Relaxed structures from a DFT study of interstitial W in GaP (F-43m)

They can include metastable forms and reference structures, such as a clean host or a free molecule. Learned potentials proposed many of the starting structures, and made any amorphous part.

A periodic cell (Ga64P64W, charge +2, atomic moments summing to 1.6 μB), relaxed in r2SCAN:
129
Lattice="-10.904 0 10.904 0 10.904 10.904 -10.904 10.904 0" pbc="T T T"
Ga -0.015 0.018 0.013
Ga -2.716 2.721 0.009
Ga -2.714 0.017 2.712
Ga -5.442 2.735 2.72
Ga -0.012 2.719 2.714
Ga -2.73 5.446 2.724
Ga -8.179 5.462 2.728
Ga -10.904 8.191 2.726
Ga -5.457 8.181 2.73
Ga -8.188 10.908 2.728
P -4.09 4.093 4.088
P -6.817 6.819 4.09
P -9.542 9.545 4.088
P -12.265 12.27 4.088
Ga -5.422 0.031 5.422
Ga -2.723 2.733 5.44
Ga -0.005 5.433 5.433
Ga -5.452 5.457 5.45
Ga -8.18 8.184 5.45
Ga -10.903 10.908 5.442
Ga -8.177 2.741 5.453
Ga -10.901 5.462 5.451
Ga -2.734 8.18 5.454
Ga -5.456 10.903 5.451
P -6.815 4.098 6.814
P -9.54 6.819 6.813
P -4.093 6.819 6.815
P -12.27 9.538 6.81
P -6.816 9.543 6.814
P -14.991 12.283 6.813
P -9.533 12.273 6.81
P -12.272 15 6.813
Ga -10.936 13.601 8.149
Ga -8.209 0.031 8.207
Ga -10.91 2.736 8.187
Ga -5.455 2.739 8.175
Ga -8.181 5.456 8.178
Ga -2.731 5.46 8.176
Ga -10.9 8.181 8.173
Ga -5.453 8.184 8.177
Ga -13.604 10.935 8.15
Ga -8.178 10.903 8.174
Ga -2.73 10.909 8.187
Ga -16.259 8.379 8.272
Ga -8.36 16.235 8.311
P -9.542 4.093 9.54
P -12.267 6.815 9.529
P -6.815 6.818 9.537
P -9.542 9.543 9.54
P -4.09 9.544 9.54
P -17.721 12.283 9.542
P -12.27 12.268 9.549
P -6.812 12.27 9.53
P -14.995 15.001 9.539
P -12.27 17.726 9.537
P -14.914 9.612 9.62
P -9.624 14.899 9.631
Ga -8.19 2.734 10.907
Ga -10.905 5.446 10.9
Ga -5.454 5.46 10.899
Ga -13.599 8.147 10.934
Ga -8.176 8.18 10.896
Ga -2.728 8.192 10.903
Ga -16.384 10.934 10.929
Ga -10.9 10.902 10.9
Ga -5.443 10.909 10.9
Ga -13.637 13.642 10.897
Ga -8.147 13.596 10.939
Ga -10.932 16.386 10.932
P -12.268 4.093 12.266
P -15.004 6.815 12.266
P -9.535 6.815 12.261
P -17.724 9.538 12.264
P -12.263 9.546 12.271
P -6.813 9.54 12.262
P -20.445 12.27 12.269
P -14.986 12.268 12.263
P -9.546 12.262 12.275
P -4.09 12.271 12.264
P -17.721 15.001 12.263
P -12.267 14.99 12.266
P -6.816 15.005 12.267
P -14.997 17.727 12.265
P -9.534 17.73 12.261
P -12.268 20.447 12.267
Ga -8.196 5.434 13.628
Ga -10.925 8.15 13.609
Ga -5.432 8.205 13.629
Ga -13.634 10.901 13.634
Ga -8.151 10.926 13.612
Ga -16.386 13.601 13.597
Ga -10.898 13.639 13.635
Ga -13.601 16.387 13.6
P -9.595 9.592 14.939
P -14.901 14.898 14.908
P -12.273 6.815 14.997
P -14.995 9.543 14.992
P -17.725 12.274 15.002
P -12.258 12.262 14.986
P -6.815 12.284 14.991
P -20.458 14.988 14.98
P -9.541 15.002 14.992
P -17.693 17.697 15.002
P -12.273 17.73 15.001
P -14.985 20.467 14.98
Ga -16.216 16.233 16.178
Ga -8.26 8.318 16.28
Ga -19.094 13.655 16.345
Ga -13.65 19.104 16.343
Ga -10.922 10.926 16.383
Ga -13.594 13.595 16.386
P -12.273 9.541 17.721
P -15.003 12.27 17.721
P -9.543 12.284 17.719
P -12.267 15.005 17.718
P -17.714 15.066 17.722
P -20.442 17.698 17.743
W -17.714 17.721 17.724
P -15.051 17.704 17.711
P -17.707 20.5 17.73
Ga -10.908 8.206 19.103
Ga -16.344 13.649 19.093
Ga -13.641 16.342 19.092
P -12.27 12.271 20.444
P -17.727 17.705 20.386
P -14.983 14.987 20.454
P -20.459 20.467 20.453
Ga -16.345 16.343 21.796
Ga -19.096 19.104 21.788

A periodic cell (Ga64P64W), relaxed in r2SCAN:
129
Lattice="-10.904 0 10.904 0 10.904 10.904 -10.904 10.904 0" pbc="T T T"
Ga -0.005 0.005 0.004
Ga -2.727 2.727 0
Ga -2.723 0.004 2.722
Ga -5.45 2.727 2.725
Ga -0.002 2.726 2.725
Ga -2.727 5.448 2.728
Ga -8.18 5.454 2.726
Ga -10.905 8.178 2.726
Ga -5.455 8.178 2.725
Ga -8.18 10.903 2.727
P -4.09 4.088 4.09
P -6.816 6.814 4.09
P -9.543 9.54 4.088
P -12.265 12.266 4.088
Ga -2.725 2.726 5.45
Ga -8.178 2.725 5.453
Ga -10.905 5.454 5.451
Ga -5.453 5.452 5.452
Ga -8.18 8.179 5.451
Ga -2.725 8.178 5.455
Ga -10.903 10.903 5.45
Ga -5.453 10.904 5.452
P -6.815 4.088 6.815
P -9.541 6.814 6.814
P -4.09 6.814 6.816
P -12.268 9.535 6.807
P -6.816 9.539 6.815
P -14.997 12.269 6.808
P -9.537 12.265 6.809
P -12.27 14.996 6.81
Ga -10.905 2.727 8.181
Ga -5.453 2.725 8.177
Ga -8.178 5.452 8.178
Ga -2.725 5.453 8.179
Ga -10.905 8.178 8.175
Ga -5.451 8.179 8.179
Ga -13.615 10.919 8.156
Ga -8.178 10.903 8.177
Ga -2.728 10.903 8.18
Ga -10.925 13.609 8.157
Ga -16.266 8.277 8.27
Ga -8.28 16.26 8.279
P -9.54 4.088 9.54
P -12.266 6.807 9.534
P -6.814 6.814 9.541
P -9.541 9.539 9.541
P -4.088 9.54 9.542
P -17.726 12.269 9.537
P -12.27 12.264 9.545
P -6.809 12.264 9.536
P -14.995 14.994 9.539
P -12.268 17.724 9.539
P -14.941 9.588 9.595
P -9.596 14.932 9.597
Ga -8.181 2.726 10.905
Ga -10.903 5.448 10.902
Ga -5.452 5.453 10.905
Ga -13.612 8.153 10.923
Ga -8.176 8.178 10.905
Ga -2.725 8.178 10.905
Ga -16.379 10.92 10.92
Ga -10.901 10.9 10.901
Ga -5.45 10.903 10.902
Ga -13.635 13.633 10.899
Ga -8.157 13.609 10.925
Ga -10.923 16.374 10.922
P -12.268 4.088 12.266
P -15 6.807 12.269
P -9.535 6.807 12.265
P -17.728 9.535 12.267
P -12.267 9.541 12.268
P -6.807 9.535 12.267
P -20.446 12.267 12.27
P -14.99 12.263 12.264
P -9.544 12.263 12.271
P -4.089 12.267 12.265
P -17.724 14.996 12.264
P -12.267 14.986 12.267
P -6.811 14.997 12.27
P -14.995 17.724 12.266
P -9.539 17.724 12.268
P -12.267 20.445 12.268
Ga -10.922 8.153 13.612
Ga -13.634 10.899 13.634
Ga -8.156 10.919 13.615
Ga -16.377 13.609 13.61
Ga -10.9 13.633 13.635
Ga -19.079 16.354 13.648
Ga -13.613 16.374 13.613
Ga -16.349 19.083 13.646
P -9.593 9.588 14.942
P -14.938 14.932 14.939
P -12.269 6.806 15.001
P -14.994 9.538 14.994
P -17.726 12.265 14.997
P -12.264 12.263 14.991
P -6.808 12.269 14.998
P -20.45 14.991 14.989
P -9.539 14.993 14.995
P -17.709 17.72 14.995
P -12.267 17.725 14.995
P -14.987 20.454 14.986
Ga -8.268 8.275 16.266
Ga -16.257 16.261 16.253
Ga -13.648 19.084 16.349
Ga -10.92 10.919 16.38
Ga -19.084 13.647 16.355
Ga -13.61 13.609 16.378
Ga -21.789 16.355 16.361
Ga -16.354 21.792 16.354
P -12.267 9.535 17.728
P -14.998 12.265 17.725
P -9.537 12.269 17.727
P -17.722 14.999 17.717
P -12.265 14.997 17.724
P -20.441 17.721 17.729
W -17.721 17.728 17.718
P -14.999 17.724 17.707
P -17.719 20.446 17.72
Ga -16.357 13.648 19.081
Ga -13.65 16.356 19.076
Ga -21.791 19.082 19.089
Ga -19.085 21.793 19.085
P -12.27 12.267 20.446
P -14.991 14.992 20.447
P -17.731 17.723 20.442
P -20.453 20.454 20.452
Ga -16.361 16.356 21.79
Ga -19.09 19.084 21.791

A periodic cell (Ga64P64W, charge +1, atomic moments summing to 0.8 μB), relaxed in r2SCAN:
129
Lattice="-10.904 0 10.904 0 10.904 10.904 -10.904 10.904 0" pbc="T T T"
Ga -0.011 0.017 0.01
Ga -2.714 0.018 2.714
Ga -5.446 2.734 2.722
Ga -2.728 5.45 2.727
Ga -8.18 5.46 2.727
Ga -10.903 8.188 2.727
Ga -5.457 8.184 2.731
Ga -8.183 10.914 2.733
P -4.09 4.092 4.09
P -6.817 6.819 4.091
P -9.54 9.547 4.09
P -12.262 12.275 4.088
Ga -5.43 0.015 5.431
Ga -2.722 2.734 5.446
Ga -10.902 5.461 5.45
Ga -10.897 10.915 5.447
Ga -8.177 2.735 5.453
Ga -5.452 5.457 5.451
Ga -8.178 8.185 5.452
Ga -2.732 8.184 5.457
P -6.815 4.095 6.815
P -9.538 6.819 6.813
P -4.091 6.819 6.817
P -12.264 9.541 6.806
P -6.815 9.548 6.815
P -14.993 12.279 6.812
P -9.526 12.285 6.806
P -12.27 15.004 6.813
Ga -8.199 0.015 8.198
Ga -10.908 2.734 8.184
Ga -5.453 2.735 8.177
Ga -13.633 5.455 8.183
Ga -8.179 5.457 8.178
Ga -2.728 5.46 8.18
Ga -10.898 8.184 8.173
Ga -5.451 8.186 8.178
Ga -13.617 10.918 8.152
Ga -8.175 10.914 8.175
Ga -2.733 10.914 8.182
Ga -10.937 13.601 8.152
Ga -16.275 8.299 8.253
Ga -8.353 16.286 8.349
P -9.54 4.092 9.54
P -12.259 6.818 9.535
P -6.813 6.819 9.538
P -9.538 9.549 9.538
P -4.089 9.547 9.541
P -17.723 12.279 9.541
P -12.277 12.26 9.544
P -6.805 12.285 9.524
P -14.994 15 9.54
P -12.269 17.728 9.541
P -14.943 9.582 9.593
P -9.624 14.9 9.623
Ga -13.627 2.732 10.906
Ga -8.184 2.734 10.908
Ga -10.902 5.449 10.902
Ga -16.351 5.456 10.898
Ga -5.45 5.461 10.902
Ga -13.607 8.154 10.926
Ga -8.173 8.184 10.898
Ga -2.726 8.188 10.903
Ga -16.383 10.919 10.918
Ga -10.9 10.904 10.9
Ga -5.447 10.915 10.896
Ga -13.637 13.635 10.897
Ga -8.151 13.601 10.936
Ga -10.932 16.378 10.931
P -12.267 4.096 12.267
P -14.998 6.818 12.274
P -9.535 6.818 12.26
P -17.729 9.54 12.269
P -12.267 9.547 12.267
P -6.806 9.541 12.264
P -20.445 12.274 12.272
P -14.991 12.26 12.258
P -9.543 12.26 12.276
P -4.088 12.275 12.262
P -17.721 15.005 12.264
P -12.268 14.982 12.268
P -6.812 15.005 12.269
P -14.992 17.728 12.265
P -9.541 17.728 12.269
P -12.266 20.449 12.267
Ga -10.906 2.732 13.627
Ga -8.183 5.455 13.634
Ga -10.926 8.154 13.608
Ga -13.634 10.903 13.634
Ga -8.152 10.919 13.617
Ga -16.383 13.601 13.598
Ga -10.897 13.635 13.636
Ga -13.604 16.377 13.604
Ga -16.334 19.099 13.638
P -9.591 9.582 14.943
P -14.913 14.901 14.914
P -12.274 6.818 14.999
P -14.996 9.548 14.996
P -17.729 12.285 15.009
P -12.258 12.261 14.99
P -6.811 12.279 14.993
P -20.453 15.007 14.984
P -9.54 14.999 14.994
P -17.686 17.706 14.995
P -12.266 17.728 14.992
P -14.98 20.468 14.98
Ga -16.183 16.293 16.185
Ga -8.256 8.296 16.278
Ga -13.638 19.099 16.335
Ga -10.899 5.455 16.351
Ga -16.359 10.913 16.358
Ga -10.918 10.919 16.382
Ga -13.598 13.602 16.383
Ga -19.08 13.691 16.36
P -12.27 9.54 17.728
P -15.008 12.284 17.727
P -9.541 12.279 17.722
P -12.264 15.004 17.721
P -17.72 15.112 17.72
W -17.719 17.725 17.72
P -14.994 17.706 17.686
P -17.719 20.493 17.718
P -20.439 17.704 17.751
Ga -16.359 13.691 19.076
Ga -21.799 19.097 19.101
P -12.272 12.274 20.445
P -17.755 17.703 20.437
P -14.985 15.008 20.452
P -20.457 20.467 20.456
Ga -19.103 19.097 21.798

A periodic cell (Ga27P27W, charge +2, atomic moments summing to 1.7 μB), relaxed in r2SCAN:
55
Lattice="-8.178 0 8.178 0 8.178 8.178 -8.178 8.178 0" pbc="T T T"
Ga -2.639 2.818 0.236
Ga -5.523 2.702 2.831
Ga -2.804 5.407 2.766
Ga -5.542 8.087 2.796
Ga -8.224 10.821 2.772
P -4.105 4.029 4.148
P -9.578 9.509 4.148
P -6.875 6.733 4.165
Ga -2.618 7.92 5.363
Ga -5.708 11.012 5.368
Ga -5.515 5.344 5.491
Ga -8.26 8.095 5.492
Ga -10.951 10.838 5.519
Ga -8.22 13.584 5.536
Ga -4.022 9.622 6.705
P -4.071 6.699 6.819
P -6.859 4 6.873
P -9.601 6.755 6.88
P -12.31 9.478 6.876
P -6.893 9.533 6.856
P -9.577 12.199 6.855
Ga -8.182 5.423 8.179
Ga -10.967 8.116 8.236
W -5.435 8.154 8.18
Ga -13.677 10.826 8.235
Ga -8.266 10.876 8.28
Ga -10.922 13.52 8.261
Ga -5.54 13.569 8.266
Ga -8.24 16.267 8.27
P -12.333 6.759 9.599
P -6.807 6.756 9.557
P -15.046 9.477 9.602
P -9.603 9.468 9.597
P -4.109 9.539 9.631
P -12.313 12.177 9.598
P -6.877 12.207 9.626
P -9.6 14.916 9.621
P -9.486 4.142 9.655
Ga -8.17 8.158 10.91
Ga -13.608 13.602 10.926
Ga -10.932 10.85 10.97
Ga -8.238 13.566 10.98
Ga -10.931 16.285 10.999
P -9.472 6.687 12.202
P -15.108 12.329 12.207
P -12.313 9.463 12.335
P -6.851 9.473 12.336
P -9.589 12.195 12.333
P -12.313 14.936 12.344
Ga -8.228 10.842 13.671
Ga -10.932 13.568 13.672
Ga -13.674 16.3 13.704
P -9.601 9.47 15.05
P -12.318 12.209 15.057
P -15.045 14.938 15.057

A periodic cell (Ga27P27W, charge +3, net moment 1 μB), relaxed in HSE06:
55
Lattice="-8.178 0 8.178 0 8.178 8.178 -8.178 8.178 0" pbc="T T T"
Ga -0.082 0.155 0.071
Ga -5.529 5.494 0.173
Ga -2.626 0.156 2.624
Ga -8.157 5.446 2.722
Ga -2.735 5.431 2.744
Ga -5.454 8.136 2.728
Ga -5.434 2.714 2.751
P -4.085 4.075 4.09
P -6.803 6.787 4.084
P -9.492 9.567 4.112
Ga -5.437 0.064 5.439
Ga -2.741 2.715 5.435
Ga -5.44 5.438 5.441
Ga -10.715 5.484 5.364
Ga -8.155 8.143 5.429
Ga -5.449 10.676 5.436
Ga -8.136 2.717 5.453
Ga -0.157 5.48 5.519
Ga -2.727 8.136 5.457
P -6.793 4.08 6.796
P -9.513 6.811 6.823
P -4.081 6.785 6.807
P -12.244 9.509 6.816
P -6.83 9.482 6.838
P -9.558 12.206 6.837
Ga -5.45 2.716 8.136
Ga -8.143 5.429 8.147
Ga -10.852 2.725 8.219
Ga -2.723 5.445 8.163
Ga -5.427 8.138 8.161
Ga -10.89 8.157 8.168
Ga -8.176 10.866 8.18
P -9.535 4.131 9.528
P -12.233 6.812 9.547
P -6.819 6.81 9.522
P -9.534 9.509 9.534
P -4.117 9.563 9.503
P -12.23 12.205 9.504
P -9.528 14.975 9.53
P -14.942 9.556 9.558
P -6.83 12.203 9.562
Ga -5.353 5.493 10.728
Ga -8.216 2.727 10.827
Ga -8.168 8.161 10.89
Ga -10.886 10.87 10.889
P -9.537 6.815 12.241
P -12.227 9.48 12.23
P -9.495 12.207 12.229
P -12.166 14.954 12.193
P -6.816 9.508 12.251
P -14.936 12.215 12.319
W -13.614 13.599 13.628
P -9.567 9.566 14.945
P -12.306 12.232 14.928
P -15.05 14.951 15.068

A periodic cell (Ga27P27W, charge +2, net moment 2 μB), relaxed in HSE06:
55
Lattice="-8.178 0 8.178 0 8.178 8.178 -8.178 8.178 0" pbc="T T T"
Ga -8.177 8.176 0.003
Ga -2.697 0.02 2.703
Ga -5.449 2.739 2.731
Ga -2.732 5.448 2.73
Ga -8.176 10.88 2.713
P -4.09 4.091 4.091
P -6.809 6.807 4.086
P -9.544 9.55 4.097
Ga -2.731 2.737 5.45
Ga -5.45 5.448 5.449
Ga -8.183 8.168 5.405
Ga -5.479 0.02 5.481
Ga -10.803 5.642 5.55
Ga -8.178 13.65 5.476
Ga -5.633 10.777 5.588
P -6.808 4.073 6.802
P -4.082 6.806 6.806
P -12.264 9.551 6.814
P -9.543 12.265 6.816
P -9.46 6.858 6.9
P -6.88 9.44 6.903
Ga -8.167 5.371 8.191
Ga -10.956 8.168 8.174
Ga -5.39 8.157 8.197
Ga -13.646 10.881 8.186
Ga -8.175 10.943 8.181
Ga -10.882 13.649 8.183
P -12.274 6.807 9.55
P -6.861 6.842 9.494
P -9.454 9.438 9.474
P -14.999 9.532 9.539
P -4.088 9.556 9.547
P -6.812 12.273 9.547
P -9.538 15.002 9.538
P -9.556 4.073 9.551
P -12.236 12.237 9.559
Ga -10.762 10.772 10.73
Ga -5.532 5.585 10.836
Ga -13.64 8.197 10.899
Ga -8.195 13.646 10.892
Ga -8.159 8.156 10.965
P -9.552 6.806 12.274
P -12.263 9.61 12.271
P -6.812 9.555 12.269
P -14.986 12.24 12.297
P -9.602 12.245 12.255
W -12.265 12.268 12.272
P -12.253 15.031 12.282
Ga -10.895 8.195 13.639
Ga -8.199 10.886 13.638
P -12.281 12.247 14.934
P -9.536 9.529 15
P -14.999 15.002 14.997
Ga -10.897 10.886 16.337
Ga -13.646 13.646 16.341

A periodic cell (Ga27P27W, charge +1, net moment 1 μB), relaxed in HSE06:
55
Lattice="-8.178 0 8.178 0 8.178 8.178 -8.178 8.178 0" pbc="T T T"
Ga -2.707 0.004 2.713
Ga -5.452 2.732 2.728
Ga -2.731 5.457 2.732
P -4.089 4.089 4.091
P -6.803 6.81 4.072
P -9.544 9.547 4.091
Ga -5.448 5.457 5.45
Ga -8.195 8.147 5.402
Ga -5.469 0.004 5.471
Ga -2.727 2.732 5.453
Ga -10.825 5.559 5.525
Ga -8.169 13.637 5.484
Ga -5.63 10.819 5.627
P -6.801 4.076 6.805
P -4.068 6.809 6.806
P -12.269 9.547 6.814
P -9.536 12.258 6.822
P -9.497 6.823 6.864
P -6.883 9.418 6.888
Ga -8.179 0.022 8.179
Ga -8.177 5.381 8.182
Ga -10.96 8.148 8.164
Ga -5.394 8.149 8.198
Ga -13.626 10.902 8.194
Ga -8.179 10.908 8.181
Ga -10.872 13.637 8.189
Ga -5.484 13.638 8.17
P -6.857 6.826 9.5
P -9.474 9.419 9.477
P -4.084 9.548 9.549
P -14.995 9.553 9.542
P -6.82 12.259 9.538
P -9.53 15.012 9.534
P -9.553 4.076 9.557
P -12.289 6.81 9.555
P -12.218 12.247 9.555
Ga -10.729 10.822 10.734
Ga -5.53 5.553 10.833
Ga -13.628 8.226 10.911
Ga -16.342 10.901 10.912
Ga -8.187 13.638 10.876
Ga -8.161 8.149 10.961
P -9.55 12.248 12.22
P -9.552 6.809 12.289
P -6.81 9.547 12.272
P -12.268 9.651 12.271
P -14.982 12.246 12.317
W -12.266 12.279 12.27
P -12.268 15.023 12.268
Ga -10.907 8.226 13.626
Ga -8.19 10.903 13.627
P -9.54 9.556 14.996
P -12.32 12.246 14.981
P -15.004 15.011 15.004
Ga -10.908 10.905 16.343

A periodic cell (Ga27P27W), relaxed in HSE06:
55
Lattice="-8.178 0 8.178 0 8.178 8.178 -8.178 8.178 0" pbc="T T T"
Ga -2.726 5.454 2.727
P -4.088 4.086 4.091
P -6.813 6.805 4.075
P -9.544 9.542 4.085
Ga -8.18 8.168 5.413
Ga -5.454 5.454 5.454
Ga -10.82 5.551 5.542
Ga -10.902 10.904 5.457
Ga -5.553 10.807 5.556
P -6.806 4.067 6.808
P -4.071 6.804 6.813
P -12.273 9.542 6.813
P -9.539 12.27 6.818
P -9.492 6.845 6.867
P -6.858 9.475 6.866
Ga -8.181 0.015 8.177
Ga -8.177 5.393 8.182
Ga -10.946 8.168 8.179
Ga -5.405 8.167 8.184
Ga -13.617 10.902 8.203
Ga -8.177 10.928 8.181
Ga -10.889 13.627 8.2
P -12.283 6.805 9.547
P -6.859 6.846 9.498
P -14.993 9.543 9.543
P -9.492 9.474 9.5
P -6.816 12.272 9.544
P -9.534 15.007 9.535
P -9.548 4.067 9.554
P -4.079 9.543 9.551
P -12.246 12.272 9.551
Ga -5.534 5.549 10.822
Ga -10.805 10.808 10.801
Ga -13.631 8.197 10.906
Ga -16.33 10.903 10.922
Ga -5.455 10.905 10.904
Ga -8.201 13.63 10.893
Ga -10.901 16.338 10.908
Ga -8.173 8.167 10.952
P -9.557 12.278 12.246
P -9.543 6.804 12.287
P -6.809 9.543 12.279
P -12.271 9.55 12.264
P -14.979 12.273 12.29
W -12.27 12.288 12.267
P -12.265 14.991 12.272
Ga -10.908 8.198 13.627
Ga -8.205 10.908 13.616
Ga -16.334 13.626 13.646
Ga -13.63 16.338 13.635
P -9.546 9.546 14.991
P -12.29 12.278 14.986
P -15.001 15.007 15.002
Ga -10.918 10.907 16.334
Ga -13.646 13.631 16.339

A periodic cell (Ga27P27W, charge -1, net moment 1 μB), relaxed in HSE06:
55
Lattice="-8.178 0 8.178 0 8.178 8.178 -8.178 8.178 0" pbc="T T T"
Ga -5.458 2.735 2.724
P -4.088 4.099 4.091
P -6.812 6.822 4.08
P -9.544 9.55 4.086
Ga -8.184 8.168 5.427
Ga -10.818 5.542 5.542
Ga -5.456 5.463 5.457
Ga -10.899 10.913 5.46
Ga -5.547 10.724 5.577
P -6.8 4.053 6.8
P -4.076 6.821 6.812
P -12.272 9.548 6.814
P -9.543 12.299 6.814
P -9.484 6.835 6.872
P -6.904 9.476 6.91
Ga -8.183 0.024 8.175
Ga -8.177 5.368 8.183
Ga -10.931 8.168 8.176
Ga -5.42 8.165 8.187
Ga -13.609 10.901 8.219
Ga -8.177 10.951 8.182
Ga -10.906 13.636 8.211
P -6.865 6.834 9.494
P -9.447 9.475 9.457
P -4.081 9.549 9.55
P -6.811 12.302 9.548
P -9.54 15.02 9.54
P -9.557 4.051 9.561
P -12.278 6.824 9.551
P -14.984 9.535 9.552
P -12.228 12.252 9.567
Ga -5.539 5.533 10.819
Ga -10.801 10.726 10.789
Ga -10.899 5.464 10.903
Ga -13.604 8.213 10.935
Ga -8.169 8.163 10.937
Ga -16.312 10.904 10.931
Ga -8.211 13.64 10.908
Ga -10.914 16.345 10.92
P -9.574 12.259 12.222
P -9.542 6.819 12.283
P -6.811 9.549 12.279
P -12.273 9.612 12.262
P -14.957 12.246 12.315
W -12.269 12.275 12.268
P -12.267 14.977 12.269
Ga -10.94 8.21 13.594
Ga -8.224 10.908 13.605
Ga -16.32 13.632 13.628
Ga -13.617 16.345 13.622
P -9.557 9.536 14.977
P -12.307 12.265 14.974
P -14.996 15.019 14.996
Ga -10.927 10.904 16.316
Ga -13.63 13.644 16.331

A periodic cell (Ga27P27W, charge +4), relaxed in HSE06:
55
Lattice="-8.178 0 8.178 0 8.178 8.178 -8.178 8.178 0" pbc="T T T"
Ga -0.105 0.148 0.098
Ga -2.644 2.69 0.065
Ga -5.479 5.471 0.201
Ga -2.608 0.15 2.596
Ga -0.074 2.678 2.626
Ga -5.426 2.727 2.748
Ga -8.145 5.448 2.736
Ga -2.737 5.423 2.746
Ga -5.455 8.134 2.734
P -4.088 4.08 4.093
P -6.798 6.789 4.09
P -9.511 9.546 4.125
Ga -5.443 0.132 5.439
Ga -2.741 2.729 5.431
Ga -5.44 5.44 5.444
Ga -10.686 5.472 5.404
Ga -8.15 8.139 5.431
Ga -5.443 10.666 5.442
Ga -8.136 2.726 5.457
Ga -0.182 5.47 5.471
Ga -2.732 8.138 5.457
P -6.793 4.082 6.795
P -9.507 6.825 6.84
P -4.084 6.79 6.8
P -12.232 9.529 6.826
P -6.834 9.488 6.839
P -9.552 12.215 6.832
Ga -5.452 2.728 8.136
Ga -8.14 5.425 8.146
Ga -2.734 5.447 8.146
Ga -5.425 8.14 8.151
Ga -10.883 8.173 8.178
Ga -8.174 10.877 8.176
P -9.532 4.135 9.53
P -6.835 6.831 9.512
P -14.934 9.546 9.548
P -9.535 9.533 9.533
P -4.123 9.552 9.51
P -12.231 12.217 9.506
P -9.531 14.946 9.531
P -12.217 6.825 9.555
P -6.831 12.209 9.562
Ga -5.41 5.475 10.699
Ga -8.179 8.178 10.882
Ga -10.89 10.881 10.892
P -9.547 6.83 12.225
P -12.227 9.485 12.227
P -6.826 9.53 12.233
P -9.496 12.212 12.229
P -12.204 14.916 12.239
P -14.932 12.206 12.313
W -13.616 13.595 13.626
P -9.552 9.551 14.939
P -12.301 12.224 14.939
P -15.004 14.914 15.033

A periodic cell (Ga27P27W, charge -2, net moment 2 μB), relaxed in HSE06:
55
Lattice="-8.178 0 8.178 0 8.178 8.178 -8.178 8.178 0" pbc="T T T"
Ga -2.703 0.053 2.675
Ga -7.893 10.779 2.989
P -4.066 4.059 4.099
P -6.802 6.792 4.08
P -9.527 9.487 4.114
Ga -5.941 10.854 4.943
Ga -8.169 2.708 5.459
Ga -10.863 5.424 5.493
Ga -5.433 5.439 5.453
Ga -8.192 8.119 5.494
Ga -13.602 8.189 5.46
Ga -10.884 10.857 5.455
Ga -8.237 13.682 5.668
P -6.832 9.554 6.745
P -6.784 4.058 6.821
P -4.078 6.822 6.808
P -12.215 9.499 6.845
P -9.488 6.739 6.879
P -9.552 12.207 6.872
Ga -5.478 8.22 8.096
Ga -8.21 0.054 8.181
Ga -10.891 2.799 8.172
Ga -13.567 5.425 8.203
Ga -10.852 8.122 8.21
Ga -8.147 10.844 8.192
Ga -13.605 10.855 8.178
Ga -10.899 13.609 8.162
Ga -8.129 5.378 8.275
P -6.703 6.819 9.51
P -14.948 9.486 9.534
P -4.089 9.553 9.48
P -12.186 12.204 9.508
P -6.798 12.25 9.535
P -9.543 14.984 9.519
P -9.443 3.947 9.619
P -12.18 6.739 9.578
P -9.473 9.464 9.59
Ga -13.392 13.68 10.814
Ga -10.785 5.379 10.935
Ga -13.566 8.121 10.87
Ga -10.87 10.842 10.918
Ga -5.427 10.885 10.893
Ga -8.173 13.618 10.888
Ga -8.103 8.066 10.956
P -7.267 4.794 11.78
P -12.316 9.554 12.235
P -6.791 9.529 12.273
P -9.526 12.252 12.264
P -12.146 15.079 12.294
P -9.544 6.819 12.36
W -13.835 13.352 13.407
Ga -10.965 8.216 13.585
P -12.296 12.233 14.947
P -9.583 9.554 14.972
P -14.935 15.084 15.101

A periodic cell (Ga27P27W, charge -4), relaxed in HSE06:
55
Lattice="-8.178 0 8.178 0 8.178 8.178 -8.178 8.178 0" pbc="T T T"
Ga -0.082 0.106 0.038
Ga -5.51 5.523 0.035
Ga -7.924 10.893 3.021
P -4.061 4.064 4.086
P -6.823 6.815 4.069
P -9.542 9.461 4.069
Ga -5.435 5.458 5.43
Ga -10.879 10.831 5.427
Ga -8.268 8.081 5.513
Ga -13.567 8.16 5.451
Ga -8.269 13.735 5.676
P -6.819 9.54 6.655
P -6.778 4.074 6.811
P -9.569 6.627 6.827
P -4.065 6.838 6.782
P -9.545 12.198 6.848
P -12.22 9.505 6.857
P -4.955 11.819 7.006
Ga -10.893 3.115 7.915
Ga -2.699 5.442 8.133
Ga -5.449 8.266 8.103
Ga -8.072 10.855 8.143
Ga -10.818 8.094 8.165
Ga -13.597 10.877 8.179
Ga -8.105 5.442 8.292
P -4.016 9.652 9.396
P -12.191 6.741 9.547
P -9.4 9.428 9.529
P -14.968 9.541 9.548
P -12.134 12.202 9.491
P -9.573 14.995 9.542
P -9.416 3.966 9.618
P -6.585 6.787 9.562
P -6.862 12.307 9.574
Ga -13.575 8.13 10.844
Ga -2.841 8.203 10.819
Ga -5.407 10.898 10.824
Ga -10.775 5.383 10.921
Ga -8.028 8.052 10.944
Ga -10.782 10.811 10.863
Ga -8.233 13.612 10.949
Ga -13.174 13.698 10.934
P -7.192 4.941 11.943
P -12.25 9.525 12.173
P -9.54 6.859 12.328
P -6.722 9.525 12.256
P -9.53 12.217 12.279
P -11.938 15.081 12.533
Ga -14.077 10.88 12.917
W -13.564 13.347 13.457
Ga -10.929 8.243 13.589
Ga -8.132 10.865 13.594
Ga -11.005 13.021 13.995
P -9.578 9.607 14.97
P -15.021 15.149 15.092
